Relaxed structures: ZrSnTe4

One point defect at a time was put into ZrSnTe4: Zr vacancy; Te vacancy (site 1 of 4); O interstitial. The perfect cell has 24 atoms. Its lattice was held, and the atoms relaxed.

ZrSnTe4 (P3m1), relaxed in PBE+D3(BJ) (VASP):
{"group": "P3m1", "cell": {"a": 4.003, "c": 13.086}, "sites": [["Sn", "1a", 0, 0, 0.1228], ["Te", "1a", 0, 0, 0.7627], ["Te", "1b", "1/3", "2/3", 0.4927], ["Te", "1b", "1/3", "2/3", 0.9836], ["Te", "1c", "2/3", "1/3", 0.2602], ["Zr", "1c", "2/3", "1/3", 0.6281]]}

A neutral Zr vacancy in ZrSnTe4 (P3m1), 24-atom cell, relaxed in PBE+D3(BJ) (VASP):
23
Lattice="8.0054 0 0 -4.0027 6.9329 0 0 0 13.086" pbc="T T T"
Sn 3.999 4.41 1.594
Sn 1.912 0.977 1.688
Sn 6.086 0.977 1.688
Sn -0.003 4.5 1.808
Te 3.999 2.086 3.402
Te -0.003 2.149 3.492
Te -2.126 5.604 3.536
Te 2.119 5.604 3.536
Te -1.979 3.541 6.4
Te 1.973 3.541 6.4
Te -0.003 6.917 6.432
Te -0.003 0.595 7.235
Zr 3.999 2.477 8.023
Zr -1.963 5.717 8.199
Zr 1.956 5.717 8.199
Te 1.856 1.213 9.808
Te 6.143 1.213 9.808
Te 3.999 4.544 9.954
Te -0.003 5.019 10.206
Te 3.999 0.678 11.827
Te 3.999 6.716 12.827
Te 1.956 3.3 12.888
Te 6.043 3.3 12.888

A neutral Te vacancy (site 1 of 4) in ZrSnTe4 (P3m1), 24-atom cell, relaxed in PBE+D3(BJ) (VASP):
{"group": "P3m1", "cell": {"a": 8.005, "c": 13.086}, "sites": [["Sn", "1a", 0, 0, 0.1201], ["Sn", "3d", 0.0007, 0.5003, 0.1236], ["Te", "1b", "1/3", "2/3", 0.263], ["Te", "1c", "2/3", "1/3", 0.4668], ["Te", "1c", "2/3", "1/3", 0.9856], ["Te", "3d", 0.1617, 0.3234, 0.5039], ["Te", "3d", 0.1662, 0.3324, 0.9832], ["Te", "3d", 0.328, 0.164, 0.2597], ["Te", "3d", 0.5017, 0.0034, 0.7655], ["Zr", "1b", "1/3", "2/3", 0.6329], ["Zr", "3d", 0.3783, 0.1892, 0.6205]]}

A neutral O interstitial in ZrSnTe4 (P3m1), 24-atom cell, relaxed in PBE+D3(BJ) (VASP):
25
Lattice="8.0054 0 0 -4.0027 6.9329 0 0 0 13.086" pbc="T T T"
Sn 5.924 1.392 1.283
Sn 1.921 1.102 1.676
Sn -0.072 4.626 1.741
Sn 3.915 4.626 1.741
Te -0.207 2.167 3.411
Te 4.049 2.167 3.411
Te 1.921 5.966 3.527
Te -2.081 5.764 3.555
Te 1.921 3.969 5.403
Te 5.924 3.299 6.607
Te -0.126 6.897 6.566
Te 3.969 6.897 6.566
O 1.921 3.116 7.923
Zr 1.921 5.333 8.058
Zr 0.066 2.244 8.341
Zr 3.777 2.244 8.341
Zr -2.081 5.641 8.316
Te 5.924 0.937 9.898
Te -0.075 4.569 10.06
Te 3.917 4.569 10.06
Te 1.921 0.917 10.211
Te -2.081 3.712 12.835
Te -0.081 6.875 12.906
Te 3.924 6.875 12.906
Te 1.921 3.466 12.992
